Monoclinic Ca4IrZn from first principles

The starting structure is a calculated one from the Alexandria database (agm005807689).

PBEsol: plane-wave DFT (GPAW), gave the structure
HSE06: hybrid DFT (VASP), at the PBEsol geometry
MACE-MPA-0: machine-learned potential, relaxed for itself
r2SCAN: meta-GGA DFT (VASP), at the PBEsol geometry

Computing times, on virtual CPUs of a shared Intel Xeon server
Method | k-points | One run
PBEsol (GPAW) | 5×5×6 | 8.2 min on 8 CPUs
r2SCAN (VASP) | 5×5×6 | not given
HSE06 (VASP) | 6×6×6 | not given
MACE-MPA-0 | n/a | under 1 s on 1 CPU
One run is the wall time to compute the 12-atom cell from scratch, at fixed geometry with those k-points, plus any analysis of its bands, orbitals and charges, which differs between methods. HSE06 (VASP) takes its exact exchange from every second k-point along each axis.

HSE06 tends to make a metal's bands too wide and its moments too large, so a GGA is often nearer to measurement. The density of states is a broadened average over interpolated bands, and can be 20% or more from the value at the Fermi level itself.

Property | PBEsol | HSE06 | MACE-MPA-0 | r2SCAN
Formation energy (eV/atom) | −0.224 | n/a | −0.280 | n/a
Volume per atom (Å³) | 27.96 | n/a | 29.35 | n/a
Density of states within 0.4 eV of E_F (states/eV per atom) | 0.61 | 0.46 | n/a | 0.56

It has no band gap in PBEsol. It has none in HSE06 either. Local-orbital LDA in the program SIESTA disagrees on the volume per atom, giving 25.88 Å³.

At 0 K, MACE-MPA-0 finds a vibration that is very soft or unstable.

The crystal is monoclinic (C2/c). Its primitive cell in POSCAR format:
Ca4IrZn
1.0
4.5497 -6.7263 0.0344
4.5497 6.7263 0.0344
-2.9762 0 5.459
Ca Zn Ir
8 2 2
Direct
0.9444 0.2842 0.0792
0.0556 0.7158 0.9208
0.7158 0.0556 0.4208
0.2842 0.9444 0.5792
0.7793 0.6476 0.3059
0.2207 0.3524 0.6941
0.3524 0.2207 0.1941
0.6476 0.7793 0.8059
0.3669 0.6331 0.25
0.6331 0.3669 0.75
0.9996 0.0004 0.25
0.0004 0.9996 0.75